Relaxed structures: Bi2Se3

Biaxial strain was applied to Bi2Se3 in the (100) plane. Positive strain is tensile. The atoms and the rest of the lattice relaxed, so that the only stress is the imposed one.

Bi2Se3 (Pnma), -2% biaxial strain in the (100) plane, relaxed in PBE+D3(BJ) (VASP):
{"group": "Pnma", "cell": {"a": 11.9, "b": 4.038, "c": 11.202}, "sites": [["Bi", "4c", 0.0052, 0.25, 0.3279], ["Bi", "4c", 0.1639, 0.75, 0.038], ["Se", "4c", 0.0521, 0.25, 0.8663], ["Se", "4c", 0.1288, 0.75, 0.4481], ["Se", "4c", 0.2212, 0.25, 0.2053]]}

Bi2Se3 (Pnma), -1% biaxial strain in the (100) plane, relaxed in PBE+D3(BJ) (VASP):
{"group": "Pnma", "cell": {"a": 11.771, "b": 4.079, "c": 11.316}, "sites": [["Bi", "4c", 0.0038, 0.25, 0.3283], ["Bi", "4c", 0.1628, 0.75, 0.0382], ["Se", "4c", 0.0541, 0.25, 0.8663], ["Se", "4c", 0.1277, 0.75, 0.446], ["Se", "4c", 0.2208, 0.25, 0.2032]]}

Bi2Se3 (Pnma), +1% biaxial strain in the (100) plane, relaxed in PBE+D3(BJ) (VASP):
{"group": "Pnma", "cell": {"a": 11.552, "b": 4.161, "c": 11.545}, "sites": [["Bi", "4c", 0.002, 0.25, 0.329], ["Bi", "4c", 0.1609, 0.75, 0.038], ["Se", "4c", 0.0578, 0.25, 0.867], ["Se", "4c", 0.125, 0.75, 0.4426], ["Se", "4c", 0.2197, 0.25, 0.1987]]}

Bi2Se3 (Pnma), +2% biaxial strain in the (100) plane, relaxed in PBE+D3(BJ) (VASP):
{"group": "Pnma", "cell": {"a": 11.451, "b": 4.203, "c": 11.659}, "sites": [["Bi", "4c", 0.0015, 0.25, 0.3291], ["Bi", "4c", 0.1602, 0.75, 0.0377], ["Se", "4c", 0.0595, 0.25, 0.8677], ["Se", "4c", 0.1234, 0.75, 0.4411], ["Se", "4c", 0.2191, 0.25, 0.1965]]}

Bi2Se3 (Pnma), +2% biaxial strain in the (100) plane, other dimensions held, relaxed in PBE+D3(BJ) (VASP):
{"group": "Pnma", "cell": {"a": 11.656, "b": 4.203, "c": 11.659}, "sites": [["Bi", "4c", 0.0064, 0.25, 0.3288], ["Bi", "4c", 0.1579, 0.75, 0.0382], ["Se", "4c", 0.0579, 0.25, 0.8673], ["Se", "4c", 0.1239, 0.75, 0.4429], ["Se", "4c", 0.2182, 0.25, 0.1962]]}
